Au8AgZn6 (R-3)

The starting structure is a calculated one from the Alexandria database (agm003697726).

How was it computed?
We optimised the atoms and lattice with plane-wave r2SCAN in our DFT code, keeping the symmetry. For comparison we relaxed it with PBEsol (our DFT code) and the machine-learned potential PET-OMat-S.

Computing times, on virtual CPUs of a shared AMD EPYC server
Method | k-points | One run
r2SCAN (our DFT code) | 6×6×6 | 2.3 min on 1 CPU
r2SCAN (VASP) | 6×6×6 | not given
PBEsol (our DFT code) | 6×6×6 | 87 s on 1 CPU
r2SCAN+SOC (our DFT code) | 6×6×6 | 81 s on 6 CPUs
HSE06 (our DFT code) | 6×6×6 | 53 s on 16 CPUs
HSE12s (our DFT code) | 6×6×6 | 55 s on 16 CPUs
PET-OMat-S | n/a | under 1 s on 1 CPU
One run is the wall time to compute the 15-atom cell from scratch, at fixed geometry with those k-points, plus any analysis of its bands, orbitals and charges, which differs between methods.

The density of states is a broadened average over interpolated bands, and can be 20% or more from the value at the Fermi level itself. The k-mesh alone can make changes of about 3% in the density of states, so its trend here is hardly resolved.

Where are the atoms?
The crystal is trigonal (R-3). Its primitive cell in fractional coordinates:
a, b, c = 6.838, 6.838, 6.838 Å; α, β, γ = 66.8°, 66.8°, 66.8°
Zn 0.2891 0.577 0.9845
Zn 0.7109 0.423 0.0155
Zn 0.9845 0.2891 0.577
Zn 0.0155 0.7109 0.423
Zn 0.577 0.9845 0.2891
Zn 0.423 0.0155 0.7109
Ag 0 0 0
Au 0.3832 0.3832 0.3832
Au 0.6168 0.6168 0.6168
Au 0.1229 0.4169 0.814
Au 0.8771 0.5831 0.186
Au 0.814 0.1229 0.4169
Au 0.186 0.8771 0.5831
Au 0.4169 0.814 0.1229
Au 0.5831 0.186 0.8771

What is known of its stability?
At 0 K, PBEsol finds no imaginary vibration at the zone centre.

What does the calculation predict?
Property | r2SCAN | PBEsol | PET-OMat-S
Formation energy (eV/atom) | −0.150 | −0.125 | −0.155
Volume per atom (Å³) | 17.27 | 16.80 | 17.87
Bulk modulus (GPa) | n/a | 113 | 88
Density of states within 0.4 eV of E_F (states/eV per atom) | 0.27 | 0.28 | n/a
Shear modulus (GPa) | n/a | 27 | 20

It has no band gap in r2SCAN. It has none in HSE06 or HSE12s either.